Relaxed structures: Ga8N7P

One point defect at a time was put into Ga8N7P: N vacancy (site 1 of 5); N vacancy (site 2 of 5); N vacancy (site 4 of 5). The perfect cell has 32 atoms. Its lattice was held, and the atoms relaxed.

Ga8N7P (Cm), relaxed in r2SCAN+rVV10:
{"group": "Cm", "cell": {"a": 10.65, "b": 6.51, "c": 7.757, "beta": 133.18}, "sites": [["Ga", "2a", 0.0862, 0.5, 0.6699], ["Ga", "2a", 0.1049, 0, 0.6627], ["Ga", "2a", 0.1379, 0.5, 0.3038], ["Ga", "2a", 0.17, 0, 0.3304], ["Ga", "4b", 0.3302, 0.2544, 0.1671], ["Ga", "4b", 0.4211, 0.2324, 0.8501], ["N", "2a", 0.3966, 0, 0.6689], ["N", "2a", 0.4656, 0, 0.3282], ["N", "2a", 0.4833, 0.5, 0.326], ["N", "4b", 0.1452, 0.2536, 0.1678], ["N", "4b", 0.2335, 0.2505, 0.8407], ["P", "2a", 0.3956, 0.5, 0.659]]}

A neutral N vacancy (site 1 of 5) in Ga8N7P (Cm), 32-atom cell, relaxed in r2SCAN:
31
Lattice="0 -6.5235 0 0.0056 3.2617 5.6719 -10.6643 0 -0.0104" pbc="T T T"
Ga -5.274 -5.147 0.681
Ga -10.615 -4.752 0.832
Ga -10.612 -1.74 0.847
N -8.652 -4.86 0.875
N -3.319 -4.889 0.895
N -8.661 -1.618 0.899
Ga -5.311 -1.597 0.896
N -3.347 -1.649 0.907
Ga -8.015 0.019 1.846
Ga -2.68 -3.272 1.872
N -0.649 -3.25 1.877
Ga -8.177 -3.238 1.902
N -6.016 -0.057 1.877
Ga -2.935 -0.009 1.905
P -0.715 0.019 1.907
P -5.955 -3.398 1.996
N -3.175 -3.277 3.802
N -8.717 -3.211 3.81
Ga -0.043 -3.239 3.791
Ga -5.436 0.028 3.77
N -3.443 -0.018 3.818
N -8.6 0.073 3.767
Ga -10.556 0.036 3.92
Ga -5.146 -3.256 4.124
Ga -7.999 -1.557 4.68
Ga -2.618 -1.615 4.721
N -0.639 -1.583 4.711
Ga -2.633 1.596 4.732
N -0.649 1.632 4.727
Ga -7.967 1.691 4.719
N -6.005 1.604 4.766

A neutral N vacancy (site 1 of 5) in Ga8N7P (Cm), 32-atom cell, relaxed in PBEsol:
31
Lattice="0 -6.5215 0 0.0081 3.2607 5.6678 -10.6697 0 -0.0153" pbc="T T T"
Ga -5.282 -5.143 0.673
Ga -10.617 -4.75 0.826
Ga -10.618 -1.739 0.841
N -8.653 -4.861 0.872
N -3.325 -4.885 0.89
N -8.666 -1.616 0.895
Ga -5.314 -1.6 0.894
N -3.349 -1.649 0.904
Ga -8.018 0.018 1.842
Ga -2.684 -3.27 1.869
Ga -8.182 -3.235 1.897
N -0.651 -3.249 1.877
N -6.019 -0.058 1.873
Ga -2.942 -0.008 1.9
P -0.72 0.021 1.907
P -5.958 -3.402 1.996
N -3.177 -3.274 3.798
N -8.718 -3.212 3.804
Ga -0.04 -3.238 3.788
Ga -5.435 0.024 3.767
N -3.442 -0.017 3.814
N -8.596 0.069 3.762
Ga -10.554 0.036 3.913
Ga -5.148 -3.249 4.121
Ga -7.992 -1.562 4.674
Ga -2.614 -1.612 4.715
N -0.637 -1.583 4.705
Ga -2.632 1.596 4.726
N -0.648 1.633 4.721
Ga -7.966 1.691 4.711
N -6.005 1.603 4.759

A neutral N vacancy (site 1 of 5) in Ga8N7P (Cm), 32-atom cell, relaxed in r2SCAN+rVV10:
31
Lattice="0 -6.5104 0 0.0084 3.2552 5.6571 -10.6495 0 -0.0159" pbc="T T T"
Ga -5.268 -5.136 0.672
Ga -10.597 -4.742 0.823
Ga -10.597 -1.735 0.839
N -3.316 -4.879 0.891
N -8.637 -4.85 0.867
N -8.649 -1.613 0.893
Ga -5.303 -1.596 0.892
N -3.343 -1.648 0.903
Ga -8.002 0.021 1.836
Ga -2.675 -3.266 1.865
Ga -8.167 -3.229 1.893
N -0.647 -3.243 1.872
N -6.007 -0.058 1.869
Ga -2.935 -0.01 1.899
P -0.717 0.021 1.902
P -5.947 -3.394 1.99
N -3.167 -3.272 3.791
N -8.703 -3.202 3.797
Ga -0.041 -3.232 3.781
Ga -5.43 0.023 3.76
N -3.44 -0.021 3.809
N -8.584 0.075 3.752
Ga -10.536 0.036 3.904
Ga -5.134 -3.25 4.112
Ga -7.976 -1.552 4.662
Ga -2.61 -1.612 4.707
N -0.636 -1.58 4.697
Ga -2.626 1.59 4.718
N -0.646 1.629 4.713
Ga -7.954 1.691 4.702
N -5.995 1.6 4.751

A neutral N vacancy (site 2 of 5) in Ga8N7P (Cm), 32-atom cell, relaxed in r2SCAN:
31
Lattice="0 -6.5235 0 0.0056 3.2617 5.6719 -10.6643 0 -0.0104" pbc="T T T"
Ga -10.624 -4.845 0.844
Ga -10.616 -1.787 0.83
N -8.677 -4.882 0.912
Ga -5.314 -4.93 0.865
N -3.355 -4.898 0.878
N -8.679 -1.611 0.909
Ga -5.161 -1.302 0.892
Ga -3.096 -0.11 1.824
Ga -2.596 -3.387 1.875
N -0.607 -3.319 1.889
Ga -8.196 -3.241 1.9
P -5.951 -3.106 1.891
P -0.839 -0.077 1.89
Ga -8.031 0.022 1.887
N -6.069 0.129 1.939
N -8.705 -3.259 3.811
N -3.196 -3.306 3.803
Ga -0.01 -3.287 3.8
N -8.578 0.007 3.814
Ga -5.398 0.043 3.834
N -3.432 -0.041 3.8
Ga -5.18 -3.24 3.943
Ga -10.546 -0.042 3.891
Ga -7.962 -1.65 4.725
N -5.989 -1.628 4.73
Ga -2.624 -1.632 4.709
N -0.642 -1.642 4.715
Ga -2.599 1.52 4.68
N -0.623 1.574 4.695
Ga -7.951 1.667 4.742
N -5.957 1.707 4.767

A neutral N vacancy (site 2 of 5) in Ga8N7P (Cm), 32-atom cell, relaxed in PBEsol:
31
Lattice="0 -6.5215 0 0.0081 3.2607 5.6678 -10.6697 0 -0.0153" pbc="T T T"
Ga -10.629 -4.842 0.84
Ga -10.62 -1.785 0.827
N -8.68 -4.883 0.907
Ga -5.315 -4.931 0.861
N -3.355 -4.894 0.879
N -8.682 -1.612 0.904
Ga -5.153 -1.306 0.875
Ga -3.096 -0.113 1.822
Ga -2.602 -3.379 1.879
N -0.612 -3.315 1.889
Ga -8.201 -3.242 1.895
P -5.954 -3.103 1.884
P -0.842 -0.074 1.893
Ga -8.033 0.019 1.882
N -6.066 0.122 1.931
N -8.708 -3.259 3.805
N -3.198 -3.3 3.803
Ga -0.009 -3.285 3.798
N -8.578 0.006 3.807
Ga -5.398 0.039 3.826
N -3.431 -0.039 3.799
Ga -5.179 -3.239 3.937
Ga -10.546 -0.041 3.887
Ga -7.963 -1.651 4.717
N -5.992 -1.629 4.722
Ga -2.621 -1.629 4.707
N -0.64 -1.642 4.712
Ga -2.602 1.527 4.674
N -0.627 1.575 4.694
Ga -7.951 1.665 4.733
N -5.96 1.701 4.754

A neutral N vacancy (site 2 of 5) in Ga8N7P (Cm), 32-atom cell, relaxed in r2SCAN+rVV10:
31
Lattice="0 -6.5104 0 0.0084 3.2552 5.6571 -10.6495 0 -0.0159" pbc="T T T"
Ga -10.608 -4.836 0.836
Ga -10.599 -1.784 0.823
N -8.664 -4.874 0.906
Ga -5.307 -4.92 0.86
N -3.35 -4.888 0.874
N -8.666 -1.608 0.903
Ga -5.147 -1.299 0.883
Ga -3.091 -0.11 1.818
Ga -2.592 -3.377 1.867
N -0.606 -3.312 1.884
Ga -8.185 -3.235 1.891
P -5.943 -3.097 1.882
P -0.839 -0.077 1.885
Ga -8.019 0.021 1.878
N -6.06 0.128 1.93
N -8.692 -3.253 3.798
N -3.188 -3.3 3.792
Ga -0.01 -3.281 3.791
N -8.563 0.007 3.8
Ga -5.39 0.043 3.82
N -3.427 -0.041 3.79
Ga -5.168 -3.233 3.929
Ga -10.527 -0.042 3.876
Ga -7.948 -1.648 4.708
N -5.98 -1.625 4.714
Ga -2.617 -1.628 4.694
N -0.639 -1.639 4.702
Ga -2.595 1.516 4.673
N -0.622 1.57 4.683
Ga -7.935 1.664 4.725
N -5.946 1.703 4.751

A neutral N vacancy (site 4 of 5) in Ga8N7P (Cm), 32-atom cell, relaxed in r2SCAN:
31
Lattice="0 -6.5235 0 0.0056 3.2617 5.6719 -10.6643 0 -0.0104" pbc="T T T"
Ga -10.586 -4.584 0.791
Ga -10.586 -1.94 0.791
Ga -5.298 -5.015 0.862
N -8.633 -4.899 0.893
N -3.332 -4.889 0.925
N -8.633 -1.624 0.893
N -3.332 -1.634 0.925
Ga -5.298 -1.508 0.862
P -0.622 0 1.778
Ga -8.237 -3.262 1.904
Ga -2.852 -3.262 1.946
Ga -8.012 0 1.858
N -5.986 0 1.886
Ga -2.846 0 1.923
P -6.016 -3.262 1.953
N -8.746 -3.262 3.815
Ga -10.536 0 3.847
N -8.554 0 3.787
Ga -5.367 0 3.794
N -3.394 0 3.817
N -3.263 -3.262 3.879
Ga -0.056 -3.262 3.878
Ga -5.224 -3.262 3.993
Ga -7.963 -1.644 4.715
N -5.984 -1.637 4.733
Ga -2.625 -1.593 4.737
N -0.662 -1.587 4.668
Ga -7.963 1.644 4.715
N -5.984 1.637 4.733
Ga -2.625 1.593 4.737
N -0.662 1.587 4.668

A neutral N vacancy (site 4 of 5) in Ga8N7P (Cm), 32-atom cell, relaxed in PBEsol:
31
Lattice="0 -6.5215 0 0.0081 3.2607 5.6678 -10.6697 0 -0.0153" pbc="T T T"
Ga -10.597 -4.576 0.794
Ga -10.597 -1.945 0.794
Ga -5.301 -5.018 0.856
N -8.641 -4.896 0.893
N -3.333 -4.892 0.915
N -8.641 -1.626 0.893
N -3.333 -1.63 0.915
Ga -5.301 -1.504 0.856
P -0.621 0 1.777
Ga -8.24 -3.261 1.904
Ga -2.881 -3.261 1.929
Ga -8.021 0 1.856
N -5.994 0 1.883
Ga -2.846 0 1.919
P -6.016 -3.261 1.95
N -8.741 -3.261 3.816
Ga -10.534 0 3.842
N -8.554 0 3.784
Ga -5.368 0 3.787
N -3.395 0 3.811
N -3.254 -3.261 3.866
Ga -0.043 -3.261 3.878
Ga -5.219 -3.261 3.99
Ga -7.964 -1.643 4.712
N -5.986 -1.635 4.724
Ga -2.618 -1.592 4.725
N -0.658 -1.586 4.666
Ga -7.964 1.643 4.712
N -5.986 1.635 4.724
Ga -2.618 1.592 4.725
N -0.658 1.586 4.666

A neutral N vacancy (site 4 of 5) in Ga8N7P (Cm), 32-atom cell, relaxed in r2SCAN+rVV10:
31
Lattice="0 -6.5104 0 0.0084 3.2552 5.6571 -10.6495 0 -0.0159" pbc="T T T"
Ga -10.573 -4.573 0.782
Ga -10.573 -1.938 0.782
Ga -5.288 -5.003 0.859
N -8.623 -4.891 0.886
N -3.325 -4.877 0.924
N -8.623 -1.62 0.886
N -3.325 -1.634 0.924
Ga -5.288 -1.507 0.859
Ga -7.999 0 1.848
P -0.622 0 1.77
Ga -8.227 -3.255 1.893
P -6.011 -3.255 1.948
Ga -2.829 -3.255 1.943
N -5.976 0 1.878
Ga -2.842 0 1.919
N -8.737 -3.255 3.799
Ga -10.516 0 3.829
N -8.538 0 3.772
Ga -5.359 0 3.782
N -3.39 0 3.808
N -3.255 -3.255 3.87
Ga -0.061 -3.255 3.86
Ga -5.212 -3.255 3.98
Ga -7.95 -1.643 4.697
N -5.974 -1.634 4.718
Ga -2.619 -1.589 4.725
N -0.66 -1.583 4.653
Ga -7.95 1.643 4.697
N -5.974 1.634 4.718
Ga -2.619 1.589 4.725
N -0.66 1.583 4.653
